Relaxed structures: Ti2Ni3Si4

In Ti2Ni3Si4, every Ti atom was replaced by Zr, Nb or Hf. Each began in the structure of Ti2Ni3Si4, and the atoms and the lattice relaxed within its symmetry.

Ti2Ni3Si4 (P-3m1), relaxed in PBEsol (VASP):
{"group": "P-3m1", "cell": {"a": 3.796, "c": 10.025}, "sites": [["Ni", "1b", 0, 0, 0.5], ["Ni", "2d", "1/3", "2/3", 0.8109], ["Si", "2c", 0, 0, 0.2625], ["Si", "2d", "1/3", "2/3", 0.5839], ["Ti", "2d", "1/3", "2/3", 0.0958]]}

Ti2Ni3Si4 (P-3m1), relaxed in OFR2 (VASP):
{"group": "P-3m1", "cell": {"a": 3.803, "c": 10.025}, "sites": [["Ni", "1b", 0, 0, 0.5], ["Ni", "2d", "1/3", "2/3", 0.8105], ["Si", "2c", 0, 0, 0.2633], ["Si", "2d", "1/3", "2/3", 0.5833], ["Ti", "2d", "1/3", "2/3", 0.0974]]}

Zr2Ni3Si4 (P-3m1), relaxed in PBEsol (VASP):
{"group": "P-3m1", "cell": {"a": 3.83, "c": 10.782}, "sites": [["Ni", "1b", 0, 0, 0.5], ["Ni", "2d", "1/3", "2/3", 0.7847], ["Si", "2c", 0, 0, 0.2797], ["Si", "2d", "1/3", "2/3", 0.5767], ["Zr", "2d", "1/3", "2/3", 0.1043]]}

Zr2Ni3Si4 (P-3m1), relaxed in OFR2 (VASP):
{"group": "P-3m1", "cell": {"a": 3.83, "c": 10.826}, "sites": [["Ni", "1b", 0, 0, 0.5], ["Ni", "2d", "1/3", "2/3", 0.783], ["Si", "2c", 0, 0, 0.281], ["Si", "2d", "1/3", "2/3", 0.5763], ["Zr", "2d", "1/3", "2/3", 0.1058]]}

Nb2Ni3Si4 (P-3m1), relaxed in PBEsol (VASP):
{"group": "P-3m1", "cell": {"a": 3.805, "c": 10.18}, "sites": [["Nb", "2d", "1/3", "2/3", 0.0907], ["Ni", "1b", 0, 0, 0.5], ["Ni", "2d", "1/3", "2/3", 0.7985], ["Si", "2c", 0, 0, 0.2648], ["Si", "2d", "1/3", "2/3", 0.5783]]}

Nb2Ni3Si4 (P-3m1), relaxed in OFR2 (VASP):
{"group": "P-3m1", "cell": {"a": 3.81, "c": 10.184}, "sites": [["Nb", "2d", "1/3", "2/3", 0.0915], ["Ni", "1b", 0, 0, 0.5], ["Ni", "2d", "1/3", "2/3", 0.798], ["Si", "2c", 0, 0, 0.2656], ["Si", "2d", "1/3", "2/3", 0.578]]}

Hf2Ni3Si4 (P-3m1), relaxed in PBEsol (VASP):
{"group": "P-3m1", "cell": {"a": 3.822, "c": 10.653}, "sites": [["Hf", "2d", "1/3", "2/3", 0.1023], ["Ni", "1b", 0, 0, 0.5], ["Ni", "2d", "1/3", "2/3", 0.7893], ["Si", "2c", 0, 0, 0.2773], ["Si", "2d", "1/3", "2/3", 0.5782]]}

Hf2Ni3Si4 (P-3m1), relaxed in OFR2 (VASP):
{"group": "P-3m1", "cell": {"a": 3.823, "c": 10.663}, "sites": [["Hf", "2d", "1/3", "2/3", 0.1033], ["Ni", "1b", 0, 0, 0.5], ["Ni", "2d", "1/3", "2/3", 0.7884], ["Si", "2c", 0, 0, 0.2779], ["Si", "2d", "1/3", "2/3", 0.5779]]}

Hf2Ni3Si4 (P-3m1), held on the lattice of Ti2Ni3Si4, relaxed in r2SCAN (VASP):
{"group": "P-3m1", "cell": {"a": 3.804, "c": 10.078}, "sites": [["Hf", "2d", "1/3", "2/3", 0.1004], ["Ni", "1b", 0, 0, 0.5], ["Ni", "2d", "1/3", "2/3", 0.7919], ["Si", "2c", 0, 0, 0.2726], ["Si", "2d", "1/3", "2/3", 0.5745]]}

Hf2Ni3Si4 (P-3m1), held on the lattice of Ti2Ni3Si4, relaxed in PBEsol (VASP):
{"group": "P-3m1", "cell": {"a": 3.796, "c": 10.025}, "sites": [["Hf", "2d", "1/3", "2/3", 0.0988], ["Ni", "1b", 0, 0, 0.5], ["Ni", "2d", "1/3", "2/3", 0.794], ["Si", "2c", 0, 0, 0.2712], ["Si", "2d", "1/3", "2/3", 0.5751]]}

Hf2Ni3Si4 (P-3m1), held on the lattice of Ti2Ni3Si4, relaxed in OFR2 (VASP):
{"group": "P-3m1", "cell": {"a": 3.803, "c": 10.025}, "sites": [["Hf", "2d", "1/3", "2/3", 0.0999], ["Ni", "1b", 0, 0, 0.5], ["Ni", "2d", "1/3", "2/3", 0.7931], ["Si", "2c", 0, 0, 0.2713], ["Si", "2d", "1/3", "2/3", 0.5743]]}
